Relaxed structures: Zr4O4TeS3

In Zr4O4TeS3, every Zr atom was replaced by Ti, Sn or Hf. Each began in the structure of Zr4O4TeS3, and the atoms and the lattice relaxed within its symmetry.

Zr4O4TeS3 (I4mm), relaxed in r2SCAN+D3(BJ) (VASP):
{"group": "I4mm", "cell": {"a": 4.944, "c": 16.381}, "sites": [["O", "8c", 0.2482, 0.2482, 0.2479], ["S", "2a", 0, 0, 0.8999], ["S", "4b", 0, 0.5, 0.0949], ["Te", "2a", 0, 0, 0.4293], ["Zr", "2a", 0, 0, 0.1689], ["Zr", "2a", 0, 0, 0.6715], ["Zr", "4b", 0, 0.5, 0.3246]]}

Ti4O4TeS3 (I4mm), relaxed in rev-vdW-DF2 (VASP):
{"group": "I4mm", "cell": {"a": 4.68, "c": 16.2}, "sites": [["O", "8c", 0.2481, 0.2481, 0.2481], ["S", "2a", 0, 0, 0.8985], ["S", "4b", 0, 0.5, 0.0966], ["Te", "2a", 0, 0, 0.4266], ["Ti", "2a", 0, 0, 0.1731], ["Ti", "2a", 0, 0, 0.6779], ["Ti", "4b", 0, 0.5, 0.3192]]}

Sn4O4TeS3 (I4mm), unstable to distortion according to a learned potential, relaxed in rev-vdW-DF2 (VASP):
{"group": "I4mm", "cell": {"a": 5.082, "c": 15.914}, "sites": [["O", "8c", 0.2482, 0.2482, 0.2478], ["S", "2a", 0, 0, 0.9126], ["S", "4b", 0, 0.5, 0.0835], ["Sn", "2a", 0, 0, 0.1644], ["Sn", "2a", 0, 0, 0.6693], ["Sn", "4b", 0, 0.5, 0.3243], ["Te", "2a", 0, 0, 0.4468]]}

Hf4O4TeS3 (I4mm), relaxed in rev-vdW-DF2 (VASP):
{"group": "I4mm", "cell": {"a": 4.901, "c": 16.467}, "sites": [["Hf", "2a", 0, 0, 0.1698], ["Hf", "2a", 0, 0, 0.6726], ["Hf", "4b", 0, 0.5, 0.3238], ["O", "8c", 0.2482, 0.2482, 0.2479], ["S", "2a", 0, 0, 0.8987], ["S", "4b", 0, 0.5, 0.0955], ["Te", "2a", 0, 0, 0.4288]]}

Ti4O4TeS3 (I4mm), held on the lattice of Zr4O4TeS3, relaxed in r2SCAN+D3(BJ) (VASP):
{"group": "I4mm", "cell": {"a": 4.945, "c": 16.377}, "sites": [["O", "8c", 0.2476, 0.2476, 0.2485], ["S", "2a", 0, 0, 0.8934], ["S", "4b", 0, 0.5, 0.1021], ["Te", "2a", 0, 0, 0.4185], ["Ti", "2a", 0, 0, 0.1778], ["Ti", "2a", 0, 0, 0.6832], ["Ti", "4b", 0, 0.5, 0.3145]]}

Ti4O4TeS3 (I4mm), held on the lattice of Zr4O4TeS3, relaxed in rev-vdW-DF2 (VASP):
{"group": "I4mm", "cell": {"a": 4.956, "c": 16.23}, "sites": [["O", "8c", 0.2473, 0.2473, 0.2485], ["S", "2a", 0, 0, 0.8955], ["S", "4b", 0, 0.5, 0.1002], ["Te", "2a", 0, 0, 0.4211], ["Ti", "2a", 0, 0, 0.1759], ["Ti", "2a", 0, 0, 0.6834], ["Ti", "4b", 0, 0.5, 0.3148]]}
